Cd6Se2STe3 (P31m)

This crystal was derived from Cd2STe (P3m1; itself made from CdS by substitution) by replacing 66.7% of the S by Se in an ordered pattern.

Our DFT code relaxed the cell in PBEsol, with our DFT code's soft PAW datasets, plane waves to 420 eV, Gaussian smearing of 0.02 eV. That geometry also served for the hybrid HSEsol (our DFT code). A copy was also relaxed with the machine-learned potential PET-OMat-S.

Computing times, on virtual CPUs of a shared Intel Xeon (Granite Rapids) server
Method | k-points | One run
PBEsol (our DFT code) | 4×4×4 | 2.9 min on 1 CPU
LAK (VASP) | 4×4×4 | not given
HSEsol (our DFT code) | 2×2×2 | 3.1 min on 2 CPUs
PET-OMat-S | n/a | under 1 s on 1 CPU
One run is the wall time to compute the 12-atom cell from scratch, at fixed geometry with those k-points, plus any analysis of its bands, orbitals and charges, which differs between methods.

Spin-orbit coupling is left out of the properties listed below, though the crystal holds Te. The formation energy's elemental references include the S8 molecule.

Property | Method and value
Band gap (eV) | PBEsol gives 0.11, HSEsol gives 0.94
Formation energy (eV/atom) | PBEsol gives −0.459, PET-OMat-S gives −0.522
Volume per atom (Å³) | PBEsol gives 30.44, PET-OMat-S gives 32.37
Bulk modulus (GPa) | PBEsol gives 46, PET-OMat-S gives 40
Shear modulus (GPa) | PBEsol gives 14, PET-OMat-S gives 14

The PBEsol gap is so narrow that the bands may be crossed or inverted.

At 0 K, PBEsol finds no imaginary vibration at the zone centre.

The crystal is trigonal (P31m). Its primitive cell in POSCAR format:
Cd6Se2STe3
1.0
0 0 7.2251
0 7.6404 0
-6.6168 -3.8202 0
S Se Cd Te
1 2 6 3
Direct
0.3798 0 0.6667
0.3796 0.3333 0.3333
0.3796 0.6667 0
0.4822 0 0.9899
0.4822 0.3232 0.6667
0.4822 0.6768 0.3435
0.0308 0 0.6667
0.0155 0.3333 0.3333
0.0155 0.6667 0
0.8715 0 0.9963
0.8715 0.3296 0.6667
0.8715 0.6704 0.337